GeSb2Se2Te2 (R-3m)

This crystal was built from GeBi2Se2Te2 (R-3m; itself made from GeSb2Te4 by substitution) by replacing Bi by Sb.

How was it computed?
Our DFT code relaxed the cell in rVV10, with our DFT code's soft PAW datasets, plane waves to 420 eV, Gaussian smearing of 0.1 eV.

Computing times, on virtual CPUs of a shared Intel Xeon (Granite Rapids) server
Method | k-points | One run
rVV10 (our DFT code) | 10×10×10 | 3.8 min on 1 CPU
r2SCAN+rVV10 (VASP) | 10×10×10 | not given
One run is the wall time to compute the 7-atom cell from scratch, at fixed geometry with those k-points, plus any analysis of its bands, orbitals and charges, which differs between methods.

The density of states is a broadened average over interpolated bands, and can be 20% or more from the value at the Fermi level itself. The orbitals' densities at the program's own Fermi level add up to more than the rVV10 density of states. Two such values in three are over 10% too low, and some by half. The geometry comes from the rVV10 functional, which tends to make lattice constants too large, by up to about 3%.

Where are the atoms?
data_GeSb2Se2Te2
_symmetry_space_group_name_H-M 'R-3m'
_symmetry_Int_Tables_number 166
_cell_length_a 4.238
_cell_length_b 4.238
_cell_length_c 38.95
_cell_angle_alpha 90
_cell_angle_beta 90
_cell_angle_gamma 120
loop_
_atom_site_label
_atom_site_fract_x
_atom_site_fract_y
_atom_site_fract_z
Ge1 0 0 0
Se1 0 0 0.2944
Te1 0 0 0.4241
Sb1 0 0 0.1362

What does the calculation predict?
Method | Formation energy (eV/atom) | Volume per atom (Å³) | Density of states at E_F (states/eV per atom)
rVV10 | −0.053 | 28.85 | 0.07

It has no band gap in rVV10, and the states at the Fermi level are mainly Te p, Se p and Sb p. Local-orbital LDA in the program SIESTA disagrees on the volume per atom, giving 26.27 Å³.